Relaxed structures: GaAlN2

In GaAlN2, one Ga atom in 8 (site 2 of 2) was replaced by Zn, Ge or Sn. All runs used one cell of 32 atoms, in which the atoms and the lattice relaxed.

Zn substituting for Ga (site 2 of 2) in GaAlN2 (P3m1), 1 in 8, relaxed in PBEsol (Quantum ESPRESSO):
{"group": "P3m1", "cell": {"a": 6.287, "c": 10.239}, "sites": [["Al", "1a", 0, 0, 0.9934], ["Al", "1c", "2/3", "1/3", 0.7518], ["Al", "3d", 0.0001, 0.5, 0.9952], ["Al", "3d", 0.166, 0.3319, 0.7525], ["Ga", "1c", "2/3", "1/3", 0.2465], ["Ga", "3d", 0.0002, 0.5001, 0.5037], ["Ga", "3d", 0.1668, 0.3336, 0.2465], ["N", "1a", 0, 0, 0.1805], ["N", "1a", 0, 0, 0.7021], ["N", "1c", "2/3", "1/3", 0.4379], ["N", "1c", "2/3", "1/3", 0.9374], ["N", "3d", 0.0002, 0.5001, 0.6947], ["N", "3d", 0.1674, 0.3348, 0.9386], ["N", "3d", 0.1697, 0.3395, 0.4356], ["N", "3d", 0.5004, 0.0008, 0.1809], ["Zn", "1a", 0, 0, 0.5074]]}

Ge substituting for Ga (site 2 of 2) in GaAlN2 (P3m1), 1 in 8, relaxed in PBEsol (Quantum ESPRESSO):
{"group": "P3m1", "cell": {"a": 6.316, "c": 10.248}, "sites": [["Al", "1a", 0, 0, 0.9957], ["Al", "1c", "2/3", "1/3", 0.7528], ["Al", "3d", 0.1678, 0.3355, 0.7531], ["Al", "3d", 0.5002, 0.0004, 0.9955], ["Ga", "1c", "2/3", "1/3", 0.2464], ["Ga", "3d", 0.1673, 0.3346, 0.2444], ["Ga", "3d", 0.5006, 0.0011, 0.5038], ["Ge", "1a", 0, 0, 0.5015], ["N", "1a", 0, 0, 0.1814], ["N", "1a", 0, 0, 0.6928], ["N", "1c", "2/3", "1/3", 0.4389], ["N", "1c", "2/3", "1/3", 0.9379], ["N", "3d", 0.165, 0.3301, 0.4391], ["N", "3d", 0.1665, 0.3331, 0.938], ["N", "3d", 0.5, 0.0001, 0.696], ["N", "3d", 0.5005, 0.0009, 0.181]]}

Sn substituting for Ga (site 2 of 2) in GaAlN2 (P3m1), 1 in 8, relaxed in PBEsol (Quantum ESPRESSO):
{"group": "P3m1", "cell": {"a": 6.345, "c": 10.334}, "sites": [["Al", "1a", 0, 0, 0.9939], ["Al", "1c", "2/3", "1/3", 0.7518], ["Al", "3d", 0.1688, 0.3376, 0.7576], ["Al", "3d", 0.5009, 0.0017, 0.9961], ["Ga", "1c", "2/3", "1/3", 0.247], ["Ga", "3d", 0.1684, 0.3367, 0.2405], ["Ga", "3d", 0.5, 0, 0.5027], ["N", "1a", 0, 0, 0.1803], ["N", "1a", 0, 0, 0.7151], ["N", "1c", "2/3", "1/3", 0.439], ["N", "1c", "2/3", "1/3", 0.9362], ["N", "3d", 0.0012, 0.5006, 0.6956], ["N", "3d", 0.1682, 0.3365, 0.941], ["N", "3d", 0.1757, 0.3514, 0.4308], ["N", "3d", 0.5018, 0.0037, 0.1794], ["Sn", "1a", 0, 0, 0.5054]]}
